Crystal record: BaCaLa2Cu (P4/mmm)

BaCaLa2Cu was derived from BaCaLa2Ir (P4/mmm) by replacing Ir by Cu.

How was it computed?
Structure relaxed by r2SCAN in our DFT code. Relaxed separately: PBEsol (our DFT code).

Computing times, on virtual CPUs of a shared AMD EPYC server
Method | k-points | One run
r2SCAN (our DFT code) | 7×7×6 | 48 s on 1 CPU
PBEsol (our DFT code) | 7×7×6 | 30 s on 1 CPU
LAK (VASP) | 7×7×6 | not given
mBEEF (VASP) | 7×7×6 | not given
HSE06 (our DFT code) | 6×6×5 | 47 s on 4 CPUs
One run is the wall time to compute the 5-atom cell from scratch, at fixed geometry with those k-points, plus any analysis of its bands, orbitals and charges, which differs between methods.

The plasma energy is the unscreened one, from the bands' slopes on the Fermi surface, which was sampled on a fine grid of its own, and not on the k-mesh. It is not the plasmon's energy, which is shifted by transitions between bands. Among metals that have been measured, Drude fits to optical data mostly come within 10% of such values for simple and noble metals. They are up to about 40% lower for transition metals and their compounds, and lower still for strongly correlated ones. The mean over directions is a root mean square. The product ρλ of resistivity and mean free path follows from the Fermi surface alone, which was sampled on a fine grid of its own, and not on the k-mesh. It assumes one mean free path λ for all electrons, and gives neither ρ nor λ by itself. The smaller it is, the less resistivity a thin film's or wire's surfaces add. As a guide to real films it is rough: among metals that have been measured, fits to resistivity against thickness match it for some, and are larger for most, at times tenfold. The mean over directions is a harmonic one, and can be far from the value in any one direction: here the values in the basal plane and along c differ by a factor of up to 1.7.

Where are the atoms?
Tetragonal, P4/mmm (No. 123), with a = 5.814 Å, c = 5.870 Å
Ca 1c (1/2, 1/2, 0)
Ba 1a (0, 0, 0)
La 2e (0, 1/2, 1/2)
Cu 1d (1/2, 1/2, 1/2)

What does the calculation predict?
Formation energy (eV/atom): r2SCAN gives 0.080, PBEsol gives 0.112
Volume per atom (Å³): r2SCAN gives 39.68, PBEsol gives 37.22
Drude plasma energy (mean over directions), in eV: r2SCAN gives 2.50, PBEsol gives 2.59
Resistivity times mean free path, ρλ (mean over directions), in 10⁻¹⁶ Ω m²: r2SCAN gives 23.6, PBEsol gives 21.5

It has no band gap in r2SCAN, and the states at the Fermi level are mainly La d. It has none in HSE06 either. LDA in the program GPAW has no result, as it didn't converge within the allowed steps.

What is known of its stability?
At 0 K, PBEsol finds an imaginary vibration in a supercell of 40 atoms, which may only come from too few k-points. In r2SCAN it is unstable against its elements.